Relaxed structures from a DFT study of Ta on Zn's site in ZnO (P63mc)

They can include metastable forms and reference structures, such as a clean host or a free molecule. Learned potentials proposed many of the starting structures, and made any amorphous part.

A periodic cell (O36TaZn35, charge +3), relaxed in r2SCAN:
72
Lattice="9.7064 0 0 4.8532 8.406 0 0 0 10.4233" pbc="T T T"
Zn 3.356 1.919 0.03
Zn 6.364 1.915 0.025
Zn 11.431 4.746 0.031
Zn 8.008 4.753 0.036
Zn 6.505 7.357 0.033
Zn 12.931 7.351 0.026
Zn 9.719 7.479 0.02
O 9.713 1.869 1.818
O 4.857 4.67 1.948
O 3.221 1.867 1.968
O 6.489 1.865 1.965
O 8.1 4.655 1.973
O 11.321 4.653 1.968
O 6.467 7.485 1.971
O 9.708 7.47 1.978
O 12.952 7.485 1.966
Zn 4.853 0.926 2.619
Zn 3.255 3.743 2.625
Zn 6.454 3.74 2.623
Zn 4.853 6.518 2.623
Zn 8.096 6.54 2.627
Zn 11.319 6.537 2.62
Zn 1.728 0.87 2.708
Zn 7.98 0.869 2.705
Zn 9.71 3.859 2.708
O 1.61 0.943 4.629
O 4.86 0.94 4.573
O 8.109 0.945 4.625
O 3.246 3.741 4.579
O 6.477 3.74 4.577
O 9.711 3.724 4.629
O 4.861 6.54 4.577
O 8.098 6.542 4.582
O 11.334 6.54 4.575
Zn 3.267 1.888 5.202
Zn 6.453 1.889 5.207
Zn 4.864 4.675 5.209
Zn 8.069 4.687 5.211
Zn 11.359 4.686 5.204
Zn 6.476 7.445 5.21
Zn 12.952 7.446 5.207
Zn 9.721 7.48 5.198
Zn 9.714 1.872 5.263
O 3.246 1.877 7.189
O 6.461 1.876 7.192
O 4.858 4.67 7.184
O 8.08 4.67 7.197
O 11.339 4.668 7.191
O 6.472 7.458 7.196
O 9.71 7.47 7.171
O 12.947 7.454 7.192
O 9.706 1.863 7.32
Zn 1.67 0.905 7.656
Zn 8.036 0.9 7.656
Zn 9.71 3.787 7.655
Zn 4.852 0.917 7.776
Zn 3.253 3.742 7.791
Zn 6.458 3.74 7.795
Zn 4.856 6.521 7.793
Zn 8.104 6.542 7.777
Zn 11.313 6.539 7.777
O 4.857 0.919 9.765
O 1.554 0.985 9.828
O 8.158 0.973 9.824
O 3.236 3.735 9.781
O 6.5 3.733 9.784
O 9.72 3.652 9.831
O 11.314 6.546 9.766
O 4.867 6.563 9.783
O 8.117 6.551 9.766
Ta 9.704 1.863 10.371
Zn 4.87 4.678 10.407

A periodic cell (O70TaZn69, charge +3), relaxed in r2SCAN:
140
Lattice="9.7064 5.604 -5.2116 3.2355 11.208 5.2116 11.3242 -2.802 5.2116" pbc="T T T"
O 9.71 7.473 -3.413
O 8.108 4.683 -3.256
O 11.31 4.687 -3.245
Zn 6.471 3.724 -2.613
Zn 9.709 3.722 -2.58
Zn 7.985 6.476 -2.537
Zn 11.444 6.478 -2.526
O 16.158 3.722 -0.656
O 1.558 0.968 -0.607
O 6.474 3.741 -0.646
O 9.703 3.757 -0.62
O 12.928 3.751 -0.635
O 8.103 6.544 -0.626
O 14.552 6.549 -0.632
O 11.321 6.555 -0.616
O 9.721 9.327 -0.616
O 12.949 9.343 -0.608
O 11.332 12.127 -0.633
Zn 3.38 1.923 0.024
Zn 6.484 1.877 -0.009
Zn 9.685 1.891 -0.013
Zn 12.959 1.889 -0.022
Zn 4.876 4.681 -0.006
Zn 8.08 4.666 0.023
Zn 11.321 4.676 0.021
Zn 14.54 4.684 -0.016
Zn 17.65 4.713 0.016
Zn 6.464 7.464 0.022
Zn 9.707 7.47 0.041
Zn 12.953 7.487 0.041
Zn 16.15 7.494 0.013
Zn 8.093 10.265 0.021
Zn 11.344 10.273 0.041
Zn 14.567 10.277 0.043
Zn 12.949 13.039 0.013
O 4.827 -0.917 1.97
O 3.218 1.882 1.961
O 6.452 1.884 1.966
O 9.685 1.886 1.988
O 12.966 1.885 1.979
O 16.204 1.88 1.955
O 1.622 4.645 1.96
O 4.841 4.661 1.961
O 8.073 4.672 1.983
O 11.325 4.676 1.984
O 14.577 4.681 1.957
O 17.818 4.676 1.955
O 19.421 7.448 1.967
O 6.466 7.456 1.982
O 9.703 7.469 1.996
O 12.945 7.48 2.005
O 16.189 7.474 1.987
O 8.095 10.269 1.984
O 11.334 10.27 2.005
O 14.559 10.273 2.02
O 17.787 10.259 1.986
O 9.726 13.082 1.957
O 12.951 13.083 1.986
O 16.162 13.074 1.987
Zn 11.326 1.003 2.429
Zn 4.863 0.939 2.61
Zn 14.593 0.95 2.571
Zn 8.059 0.953 2.584
Zn 3.256 3.746 2.648
Zn 6.458 3.747 2.619
Zn 16.168 3.738 2.599
Zn 9.698 3.768 2.598
Zn 12.956 3.768 2.582
Zn 4.859 6.517 2.62
Zn 8.085 6.535 2.615
Zn 11.325 6.545 2.614
Zn 14.564 6.541 2.604
Zn 17.785 6.543 2.631
Zn 6.495 9.314 2.598
Zn 9.714 9.336 2.614
Zn 16.174 9.338 2.64
Zn 19.402 9.349 2.607
Zn 8.125 12.136 2.58
Zn 11.331 12.141 2.605
Zn 14.558 12.139 2.641
Zn 17.784 12.133 2.594
Zn 16.183 14.927 2.608
Zn 21.039 6.67 2.686
Zn 12.945 9.34 2.651
O 9.765 -1.837 4.599
O 8.088 0.929 4.574
O 11.325 0.863 4.604
O 14.555 0.928 4.557
O 6.469 3.741 4.593
O 9.707 3.749 4.577
O 12.939 3.748 4.562
O 16.184 3.733 4.565
O 4.859 6.531 4.592
O 8.092 6.538 4.587
O 11.324 6.537 4.59
O 14.567 6.53 4.582
O 17.814 6.521 4.59
O 3.234 9.339 4.572
O 6.484 9.331 4.576
O 9.709 9.339 4.59
O 12.95 9.343 4.649
O 16.178 9.332 4.64
O 19.422 9.317 4.576
O 8.099 12.131 4.561
O 11.324 12.149 4.583
O 14.555 12.144 4.641
O 17.787 12.134 4.576
O 21.013 12.129 4.555
Ta 11.322 -0.937 5.138
Zn 9.584 1.962 5.243
Zn 13.064 1.962 5.234
Zn 8.073 4.689 5.22
Zn 11.323 4.681 5.207
Zn 14.576 4.673 5.204
Zn 6.481 7.447 5.221
Zn 12.947 7.447 5.192
Zn 16.188 7.438 5.196
Zn 9.706 7.47 5.204
Zn 4.875 10.118 5.243
Zn 21.036 10.247 5.195
Zn 8.1 10.266 5.206
Zn 11.308 10.288 5.194
Zn 14.567 10.276 5.227
Zn 17.825 10.272 5.187
Zn 22.617 12.923 5.229
Zn 19.397 13.063 5.189
O 11.327 4.636 7.182
O 14.567 4.643 7.178
O 12.94 7.439 7.197
O 16.183 7.443 7.198
O 9.696 7.465 7.184
O 11.296 10.288 7.199
O 17.822 10.283 7.188
O 14.559 10.273 7.329
Zn 12.878 9.301 7.633
Zn 16.238 9.305 7.64
Zn 12.954 3.738 7.821
Zn 11.297 6.507 7.784
Zn 14.563 6.5 7.793
Zn 9.668 9.33 7.784

A periodic cell (O36TaZn35, charge +3), relaxed in HSE06:
72
Lattice="9.7064 0 0 4.8532 8.406 0 0 0 10.4233" pbc="T T T"
Zn 3.354 1.919 0.03
Zn 6.369 1.917 0.029
Zn 8.001 4.748 0.029
Zn 11.429 4.745 0.03
Zn 6.496 7.353 0.028
Zn 12.935 7.355 0.029
Zn 9.715 7.475 0.013
O 9.707 1.866 1.814
O 4.858 4.67 1.945
O 3.226 1.868 1.968
O 6.486 1.868 1.968
O 8.099 4.659 1.966
O 11.321 4.657 1.968
O 6.469 7.482 1.965
O 9.71 7.471 1.972
O 12.952 7.481 1.967
Zn 4.856 0.923 2.62
Zn 3.257 3.746 2.622
Zn 6.457 3.745 2.623
Zn 4.857 6.518 2.622
Zn 8.1 6.541 2.621
Zn 11.319 6.541 2.62
Zn 1.733 0.867 2.698
Zn 7.972 0.864 2.702
Zn 9.709 3.865 2.699
O 1.614 0.943 4.622
O 4.86 0.937 4.576
O 8.104 0.941 4.624
O 3.245 3.74 4.578
O 6.477 3.741 4.579
O 9.714 3.725 4.623
O 4.862 6.538 4.579
O 8.095 6.54 4.577
O 11.332 6.54 4.576
Zn 3.268 1.889 5.207
Zn 6.452 1.89 5.207
Zn 9.712 1.869 5.243
Zn 4.861 4.673 5.209
Zn 8.069 4.686 5.207
Zn 11.361 4.686 5.207
Zn 6.476 7.444 5.207
Zn 12.953 7.442 5.207
Zn 9.714 7.475 5.198
O 3.248 1.874 7.195
O 6.464 1.875 7.196
O 4.858 4.669 7.189
O 8.082 4.674 7.196
O 11.338 4.673 7.195
O 6.474 7.459 7.196
O 9.711 7.472 7.175
O 12.947 7.457 7.196
O 9.708 1.866 7.308
Zn 1.667 0.906 7.647
Zn 8.043 0.904 7.648
Zn 9.71 3.788 7.645
Zn 4.855 0.917 7.787
Zn 3.252 3.742 7.796
Zn 6.462 3.743 7.797
Zn 4.857 6.522 7.796
Zn 8.106 6.544 7.785
Zn 11.313 6.543 7.787
O 4.861 0.924 9.781
O 1.551 0.985 9.831
O 8.167 0.978 9.831
O 9.718 3.648 9.831
O 3.231 3.731 9.787
O 6.493 3.731 9.789
O 8.109 6.547 9.778
O 11.321 6.546 9.78
O 4.862 6.557 9.789
Ta 9.709 1.866 10.378
Zn 4.862 4.673 10.403

A periodic cell (O36TaZn35, charge +2, net moment 1 μB), relaxed in HSE06:
72
Lattice="9.7064 0 0 4.8532 8.406 0 0 0 10.4233" pbc="T T T"
Zn 3.353 1.918 0.032
Zn 6.365 1.918 0.031
Zn 7.999 4.747 0.03
Zn 11.425 4.742 0.03
Zn 6.496 7.351 0.03
Zn 12.932 7.353 0.03
Zn 9.714 7.475 0.019
O 9.711 1.865 1.807
O 4.858 4.671 1.95
O 3.227 1.868 1.971
O 6.488 1.869 1.97
O 8.101 4.659 1.968
O 11.321 4.657 1.97
O 6.471 7.483 1.968
O 9.712 7.472 1.978
O 12.953 7.483 1.969
Zn 4.856 0.926 2.62
Zn 3.256 3.745 2.621
Zn 6.459 3.745 2.622
Zn 4.857 6.519 2.621
Zn 8.1 6.541 2.62
Zn 11.322 6.539 2.619
Zn 1.731 0.869 2.697
Zn 7.979 0.868 2.7
Zn 9.71 3.861 2.698
O 1.611 0.941 4.622
O 4.859 0.937 4.578
O 8.104 0.94 4.624
O 3.244 3.739 4.58
O 6.475 3.74 4.58
O 9.712 3.723 4.624
O 4.86 6.537 4.579
O 8.095 6.539 4.578
O 11.331 6.538 4.577
Zn 3.266 1.887 5.206
Zn 6.453 1.888 5.207
Zn 9.712 1.868 5.25
Zn 4.86 4.673 5.208
Zn 8.069 4.685 5.207
Zn 11.358 4.684 5.206
Zn 6.476 7.445 5.207
Zn 12.952 7.444 5.207
Zn 9.715 7.475 5.197
O 3.25 1.875 7.192
O 6.465 1.876 7.194
O 4.858 4.671 7.185
O 8.083 4.676 7.194
O 11.34 4.674 7.193
O 6.476 7.46 7.193
O 9.713 7.473 7.173
O 12.948 7.459 7.194
O 9.711 1.866 7.31
Zn 9.711 3.788 7.648
Zn 1.67 0.906 7.652
Zn 8.044 0.906 7.654
Zn 4.857 0.919 7.787
Zn 3.253 3.743 7.796
Zn 6.462 3.744 7.797
Zn 4.858 6.523 7.796
Zn 8.107 6.545 7.785
Zn 11.315 6.544 7.787
O 4.858 0.921 9.777
O 1.553 0.982 9.825
O 8.163 0.979 9.829
O 9.714 3.645 9.825
O 3.23 3.732 9.785
O 6.491 3.732 9.786
O 8.111 6.548 9.774
O 11.316 6.545 9.777
O 4.86 6.556 9.785
Ta 9.712 1.865 10.375
Zn 4.86 4.673 10.406

A periodic cell (O36TaZn35, charge +3), relaxed in DD-RSH-CAM:
72
Lattice="9.7064 0 0 4.8532 8.406 0 0 0 10.4233" pbc="T T T"
Zn 3.352 1.919 0.029
Zn 6.371 1.917 0.029
Zn 8 4.745 0.029
Zn 11.428 4.743 0.03
Zn 6.494 7.354 0.028
Zn 12.936 7.357 0.029
Zn 9.714 7.474 0.01
O 9.706 1.865 1.806
O 4.858 4.67 1.947
O 3.228 1.867 1.969
O 6.484 1.868 1.968
O 8.099 4.661 1.966
O 11.321 4.66 1.968
O 6.471 7.481 1.966
O 9.71 7.471 1.972
O 12.95 7.48 1.968
Zn 4.856 0.923 2.62
Zn 3.256 3.746 2.622
Zn 6.458 3.745 2.622
Zn 4.857 6.518 2.622
Zn 8.102 6.542 2.621
Zn 11.318 6.542 2.62
Zn 1.734 0.867 2.693
Zn 7.972 0.864 2.698
Zn 9.709 3.866 2.694
O 1.615 0.942 4.62
O 4.86 0.937 4.578
O 8.102 0.939 4.622
O 3.246 3.74 4.579
O 6.476 3.74 4.58
O 9.714 3.726 4.62
O 4.862 6.538 4.58
O 8.094 6.539 4.578
O 11.332 6.54 4.577
Zn 3.268 1.889 5.205
Zn 6.452 1.89 5.206
Zn 9.712 1.869 5.236
Zn 4.861 4.673 5.211
Zn 8.069 4.685 5.205
Zn 11.36 4.685 5.205
Zn 6.476 7.444 5.205
Zn 12.953 7.441 5.206
Zn 9.713 7.474 5.2
O 3.247 1.873 7.194
O 6.465 1.873 7.196
O 4.858 4.67 7.192
O 8.084 4.674 7.194
O 11.337 4.673 7.194
O 6.475 7.461 7.195
O 9.711 7.472 7.18
O 12.946 7.46 7.196
O 9.709 1.866 7.303
Zn 1.665 0.908 7.643
Zn 8.046 0.906 7.645
Zn 9.71 3.785 7.642
Zn 4.856 0.92 7.789
Zn 3.251 3.742 7.796
Zn 6.464 3.742 7.797
Zn 4.858 6.524 7.797
Zn 8.104 6.544 7.787
Zn 11.315 6.543 7.789
O 4.861 0.927 9.786
O 1.544 0.987 9.833
O 8.178 0.984 9.834
O 9.717 3.641 9.833
O 3.231 3.731 9.792
O 6.492 3.731 9.793
O 8.106 6.545 9.784
O 11.324 6.545 9.786
O 4.861 6.556 9.793
Ta 9.712 1.868 10.379
Zn 4.861 4.672 10.403

A periodic cell (O36TaZn35, charge +2, net moment 1 μB), relaxed in DD-RSH-CAM:
72
Lattice="9.7064 0 0 4.8532 8.406 0 0 0 10.4233" pbc="T T T"
Zn 3.35 1.917 0.031
Zn 6.367 1.917 0.031
Zn 7.998 4.743 0.031
Zn 11.424 4.739 0.03
Zn 6.493 7.352 0.03
Zn 12.933 7.355 0.03
Zn 9.713 7.474 0.015
O 9.712 1.866 1.799
O 3.23 1.868 1.972
O 6.486 1.869 1.971
O 4.859 4.671 1.953
O 8.101 4.662 1.97
O 11.323 4.661 1.971
O 6.473 7.481 1.97
O 9.713 7.473 1.978
O 12.952 7.481 1.97
Zn 4.857 0.926 2.62
Zn 3.256 3.745 2.621
Zn 6.46 3.745 2.621
Zn 4.858 6.521 2.621
Zn 8.102 6.543 2.62
Zn 11.321 6.541 2.62
Zn 1.733 0.869 2.692
Zn 7.979 0.868 2.694
Zn 9.711 3.863 2.693
O 1.613 0.94 4.619
O 4.859 0.936 4.579
O 8.102 0.939 4.621
O 3.244 3.739 4.581
O 6.474 3.739 4.581
O 9.711 3.724 4.621
O 4.859 6.536 4.581
O 8.094 6.539 4.579
O 11.33 6.538 4.579
Zn 3.265 1.887 5.204
Zn 6.453 1.887 5.205
Zn 9.711 1.868 5.24
Zn 4.859 4.672 5.21
Zn 8.068 4.684 5.205
Zn 11.357 4.683 5.205
Zn 6.475 7.444 5.205
Zn 12.951 7.443 5.206
Zn 9.714 7.474 5.2
O 3.249 1.875 7.191
O 6.467 1.875 7.193
O 4.859 4.671 7.189
O 8.085 4.676 7.192
O 11.339 4.675 7.192
O 6.477 7.462 7.192
O 9.713 7.473 7.178
O 12.947 7.462 7.194
O 9.711 1.867 7.302
Zn 1.667 0.909 7.649
Zn 9.711 3.786 7.645
Zn 8.048 0.908 7.651
Zn 4.857 0.922 7.789
Zn 3.252 3.743 7.797
Zn 6.464 3.744 7.797
Zn 4.859 6.525 7.797
Zn 8.106 6.545 7.788
Zn 11.318 6.543 7.789
O 4.858 0.923 9.783
O 1.546 0.984 9.826
O 8.171 0.984 9.831
O 9.713 3.638 9.826
O 3.23 3.732 9.789
O 6.488 3.732 9.79
O 8.106 6.545 9.781
O 11.319 6.543 9.783
O 4.859 6.554 9.79
Ta 9.713 1.866 10.376
Zn 4.859 4.672 10.408
